Crystal record: KNa3Nb4O12 (Im-3m)

KNa3Nb4O12 was modelled from KNbO3 (Pm-3m) by replacing 75% of the K by Na in an ordered pattern.

We optimised the atoms and lattice with plane-wave HSE06 in VASP, keeping the symmetry. We then ran mBJ (VASP) on the result. For comparison we relaxed it with r2SCAN (VASP) and the machine-learned potential SevenNet-l3i5+D3(BJ).

Computing times, on virtual CPUs of a shared Intel Xeon server
Method | k-points | One run
HSE06 (VASP) | 3×3×3 | not given
r2SCAN (VASP) | 4×4×4 | not given
mBJ (VASP) | 4×4×4 | not given
TASK (GPAW) | 4×4×4 | 4.4 min on 4 CPUs
MN12-SX (VASP) | 2×2×2 | not given
SevenNet-l3i5+D3(BJ) | n/a | 2.6 s on 1 CPU
One run is the wall time to compute the 20-atom cell from scratch, at fixed geometry with those k-points, plus any analysis of its bands, orbitals and charges, which differs between methods. Semilocal runs correct the energies, forces and stresses of HSE06 (VASP) for a coarse k-mesh, and a single run's time leaves them out.

A machine-learned potential finds that this structure, once disturbed, distorts and gains at least 22 meV per atom. The HSE06 k-mesh is coarse, which can put its gap about 0.05 eV off.

Property | Method and value
Band gap (eV) | HSE06 gives 2.97, r2SCAN gives 2.03, mBJ gives 2.56
Formation energy (eV/atom) | HSE06 gives −2.625, r2SCAN gives −2.778, SevenNet-l3i5+D3(BJ) gives −2.440
Volume per atom (Å³) | HSE06 gives 12.26, r2SCAN gives 12.41, SevenNet-l3i5+D3(BJ) gives 12.81

In HSE06 the gap is nearly direct in this ordered cell; the conduction edge is mainly Nb d.

At 0 K, PBEsol in the program VASP finds it unstable, with imaginary vibration at the zone centre (down to 171i cm⁻¹).

data_KNa3Nb4O12
_symmetry_space_group_name_H-M 'Im-3m'
_symmetry_Int_Tables_number 229
_cell_length_a 7.885
_cell_length_b 7.885
_cell_length_c 7.885
_cell_angle_alpha 90
_cell_angle_beta 90
_cell_angle_gamma 90
loop_
_atom_site_label
_atom_site_fract_x
_atom_site_fract_y
_atom_site_fract_z
O1 0 0.2512 0.2512
Na1 0 0 0.5
K1 0 0 0
Nb1 0.25 0.25 0.25

Nb has 6 O at 1.97 Å.